Relaxed structures: C2H7N3O2

Hydrostatic pressure was applied to C2H7N3O2. The atoms and the lattice relaxed at each pressure.

C2H7N3O2 (P-1), at 1 GPa, relaxed in HSE06+D3(BJ):
{"group": "P-1", "cell": {"a": 4.213, "b": 6.221, "c": 8.373, "alpha": 105.51, "beta": 93.37, "gamma": 95.13}, "sites": [["C", "2i", 0.3875, 0.6222, 0.3397], ["C", "2i", 0.4581, 0.1671, 0.6923], ["H", "2i", 0.1575, 0.3189, 0.8672], ["H", "2i", 0.2403, 0.0591, 0.8751], ["H", "2i", 0.2586, 0.094, 0.5997], ["H", "2i", 0.2837, 0.6668, 0.4593], ["H", "2i", 0.375, 0.958, 0.3132], ["H", "2i", 0.4352, 0.4912, 0.6488], ["H", "2i", 0.4838, 0.7253, 0.0506], ["N", "2i", 0.0244, 0.3239, 0.2154], ["N", "2i", 0.146, 0.5146, 0.206], ["N", "2i", 0.3335, 0.2107, 0.8574], ["O", "2i", 0.1001, 0.241, 0.3303], ["O", "2i", 0.1868, 0.7868, 0.8992]]}

C2H7N3O2 (P-1), at 2 GPa, relaxed in HSE06+D3(BJ):
{"group": "P-1", "cell": {"a": 4.149, "b": 6.196, "c": 8.271, "alpha": 106.37, "beta": 93.38, "gamma": 94.91}, "sites": [["C", "2i", 0.3962, 0.6266, 0.3431], ["C", "2i", 0.4486, 0.1628, 0.6893], ["H", "2i", 0.1476, 0.3197, 0.8687], ["H", "2i", 0.233, 0.0587, 0.8762], ["H", "2i", 0.2447, 0.0883, 0.5961], ["H", "2i", 0.2884, 0.6734, 0.4638], ["H", "2i", 0.382, 0.9635, 0.3173], ["H", "2i", 0.4229, 0.4862, 0.6439], ["H", "2i", 0.487, 0.7243, 0.0497], ["N", "2i", 0.029, 0.3252, 0.2162], ["N", "2i", 0.1541, 0.5152, 0.2062], ["N", "2i", 0.326, 0.2102, 0.8576], ["O", "2i", 0.1041, 0.2447, 0.3334], ["O", "2i", 0.1854, 0.7875, 0.9003]]}

C2H7N3O2 (P-1), at 3 GPa, relaxed in r2SCAN+D3(BJ) (doubtful: two programs disagree under rVV10):
{"group": "P-1", "cell": {"a": 4.066, "b": 6.169, "c": 8.207, "alpha": 107.86, "beta": 93.13, "gamma": 94.66}, "sites": [["C", "2i", 0.4106, 0.6275, 0.3468], ["C", "2i", 0.4328, 0.1601, 0.684], ["H", "2i", 0.1291, 0.3233, 0.8698], ["H", "2i", 0.2223, 0.0841, 0.5911], ["H", "2i", 0.2233, 0.0616, 0.8774], ["H", "2i", 0.2956, 0.6754, 0.4683], ["H", "2i", 0.3939, 0.9677, 0.3248], ["H", "2i", 0.4044, 0.4855, 0.6402], ["H", "2i", 0.4944, 0.7172, 0.0506], ["N", "2i", 0.0321, 0.3227, 0.2147], ["N", "2i", 0.1672, 0.5129, 0.2048], ["N", "2i", 0.3129, 0.2129, 0.857], ["O", "2i", 0.1041, 0.2433, 0.3344], ["O", "2i", 0.191, 0.7906, 0.9044]]}

C2H7N3O2 (P-1), at 3 GPa, relaxed in rVV10 (doubtful: two programs disagree under rVV10):
{"group": "P-1", "cell": {"a": 4.095, "b": 6.226, "c": 8.232, "alpha": 107.51, "beta": 92.86, "gamma": 94.22}, "sites": [["C", "2i", 0.4057, 0.6284, 0.3477], ["C", "2i", 0.4411, 0.1606, 0.6852], ["H", "2i", 0.1341, 0.3235, 0.8718], ["H", "2i", 0.2273, 0.0609, 0.8786], ["H", "2i", 0.2322, 0.0844, 0.5925], ["H", "2i", 0.289, 0.6768, 0.4695], ["H", "2i", 0.3839, 0.9665, 0.323], ["H", "2i", 0.408, 0.4838, 0.6385], ["H", "2i", 0.4901, 0.7199, 0.048], ["N", "2i", 0.0315, 0.3229, 0.2177], ["N", "2i", 0.1636, 0.5129, 0.2063], ["N", "2i", 0.3182, 0.2125, 0.8589], ["O", "2i", 0.1046, 0.2426, 0.3391], ["O", "2i", 0.191, 0.7915, 0.9028]]}

C2H7N3O2 (P-1), at 3 GPa, relaxed in HSE06+D3(BJ):
{"group": "P-1", "cell": {"a": 4.095, "b": 6.16, "c": 8.216, "alpha": 106.87, "beta": 93.3, "gamma": 94.53}, "sites": [["C", "2i", 0.4006, 0.6277, 0.3452], ["C", "2i", 0.4435, 0.1609, 0.6871], ["H", "2i", 0.1413, 0.321, 0.8697], ["H", "2i", 0.2307, 0.0585, 0.8768], ["H", "2i", 0.236, 0.0866, 0.594], ["H", "2i", 0.2878, 0.6756, 0.4661], ["H", "2i", 0.3848, 0.967, 0.3211], ["H", "2i", 0.4158, 0.4852, 0.6406], ["H", "2i", 0.4871, 0.7231, 0.05], ["N", "2i", 0.0305, 0.3248, 0.2162], ["N", "2i", 0.1591, 0.5145, 0.2059], ["N", "2i", 0.3226, 0.2103, 0.8575], ["O", "2i", 0.1035, 0.2454, 0.3351], ["O", "2i", 0.1857, 0.7885, 0.9016]]}

C2H7N3O2 (P-1), at 4 GPa, relaxed in HSE06+D3(BJ):
{"group": "P-1", "cell": {"a": 4.044, "b": 6.133, "c": 8.171, "alpha": 107.32, "beta": 93.29, "gamma": 94.27}, "sites": [["C", "2i", 0.405, 0.6288, 0.3469], ["C", "2i", 0.4384, 0.1593, 0.6851], ["H", "2i", 0.1352, 0.3221, 0.8704], ["H", "2i", 0.2275, 0.0847, 0.592], ["H", "2i", 0.2278, 0.0584, 0.8771], ["H", "2i", 0.2879, 0.6776, 0.4679], ["H", "2i", 0.3878, 0.9699, 0.3242], ["H", "2i", 0.4086, 0.484, 0.6376], ["H", "2i", 0.4877, 0.7222, 0.0503], ["N", "2i", 0.0322, 0.3243, 0.216], ["N", "2i", 0.164, 0.5135, 0.2055], ["N", "2i", 0.319, 0.2104, 0.8571], ["O", "2i", 0.1037, 0.246, 0.3362], ["O", "2i", 0.1862, 0.7897, 0.9029]]}
